Computed properties of SrMgZnAuGa2 (C2/m)

This crystal was built from SrMgAg2Ga2 (P-3m1) by replacing Ag by Zn, then replacing 50% of the Zn by Au in an ordered pattern.

We optimised the atoms and lattice with plane-wave r2SCAN in VASP, keeping the symmetry. For comparison we relaxed it with the machine-learned potential MACE-MPA-0.

Computing times, on virtual CPUs of a shared Intel Xeon server
Method | k-points | One run
r2SCAN (VASP) | 7×7×7 | not given
r2SCAN (GPAW) | 7×7×7 | 24 min on 8 CPUs
MACE-MPA-0 | n/a | under 1 s on 1 CPU
One run is the wall time to compute the 12-atom cell from scratch, at fixed geometry with those k-points, plus any analysis of its bands, orbitals and charges, which differs between methods.

The density of states is a broadened average over interpolated bands, and can be 20% or more from the value at the Fermi level itself.

Monoclinic, C2/m (No. 12), with a = 16.711 Å, b = 4.433 Å, c = 7.620 Å, β = 117.0°
Mg 2a (0, 0, 0), 2d (0, 1/2, 1/2)
Ga 4i (0.1063, 0, 0.776), 4i (0.5961, 0, 0.255)
Sr 4i (0.2510, 0, 0.262)
Au 4i (0.0885, 0, 0.421)
Zn 4i (0.3991, 0, 0.070)

At 0 K, MACE-MPA-0 finds no imaginary vibration in a supercell of 24 atoms.

Method | Formation energy (eV/atom) | Volume per atom (Å³) | Bulk modulus (GPa) | Density of states within 0.4 eV of E_F (states/eV per atom)
r2SCAN | −0.499 | 20.96 | n/a | 0.33
MACE-MPA-0 | −0.460 | 21.57 | 52 | n/a

It has no band gap in r2SCAN.